Relaxed structures: HfZrS2Se2

Biaxial strain was applied to HfZrS2Se2 in the (0001) plane. Positive strain is tensile. Indices refer to the conventional cell of the ordered crystal (P-3m1). The atoms and the rest of the lattice relaxed, so that the only stress is the imposed one.

HfZrS2Se2 (P-3m1), relaxed in PBE+D3(BJ) (VASP):
{"group": "P-3m1", "cell": {"a": 3.667, "c": 11.819}, "sites": [["Hf", "1b", 0, 0, 0.5], ["S", "2d", "1/3", "2/3", 0.6204], ["Se", "2d", "1/3", "2/3", 0.1378], ["Zr", "1a", 0, 0, 0]]}

HfZrS2Se2 (P-3m1), -2% biaxial strain in the (0001) plane, relaxed in PBE+D3(BJ) (VASP):
{"group": "P-3m1", "cell": {"a": 3.594, "c": 11.925}, "sites": [["Hf", "1b", 0, 0, 0.5], ["S", "2d", "1/3", "2/3", 0.6223], ["Se", "2d", "1/3", "2/3", 0.1397], ["Zr", "1a", 0, 0, 0]]}

HfZrS2Se2 (P-3m1), -1% biaxial strain in the (0001) plane, relaxed in PBE+D3(BJ) (VASP):
{"group": "P-3m1", "cell": {"a": 3.631, "c": 11.884}, "sites": [["Hf", "1b", 0, 0, 0.5], ["S", "2d", "1/3", "2/3", 0.6213], ["Se", "2d", "1/3", "2/3", 0.1388], ["Zr", "1a", 0, 0, 0]]}

HfZrS2Se2 (P-3m1), +1% biaxial strain in the (0001) plane, relaxed in PBE+D3(BJ) (VASP):
{"group": "P-3m1", "cell": {"a": 3.704, "c": 11.77}, "sites": [["Hf", "1b", 0, 0, 0.5], ["S", "2d", "1/3", "2/3", 0.6194], ["Se", "2d", "1/3", "2/3", 0.137], ["Zr", "1a", 0, 0, 0]]}

HfZrS2Se2 (P-3m1), +2% biaxial strain in the (0001) plane, relaxed in PBE+D3(BJ) (VASP):
{"group": "P-3m1", "cell": {"a": 3.741, "c": 11.717}, "sites": [["Hf", "1b", 0, 0, 0.5], ["S", "2d", "1/3", "2/3", 0.6184], ["Se", "2d", "1/3", "2/3", 0.1362], ["Zr", "1a", 0, 0, 0]]}

HfZrS2Se2 (P-3m1), +2% biaxial strain in the (0001) plane, other dimensions held, relaxed in PBE+D3(BJ) (VASP):
{"group": "P-3m1", "cell": {"a": 3.741, "c": 11.819}, "sites": [["Hf", "1b", 0, 0, 0.5], ["S", "2d", "1/3", "2/3", 0.6176], ["Se", "2d", "1/3", "2/3", 0.1352], ["Zr", "1a", 0, 0, 0]]}
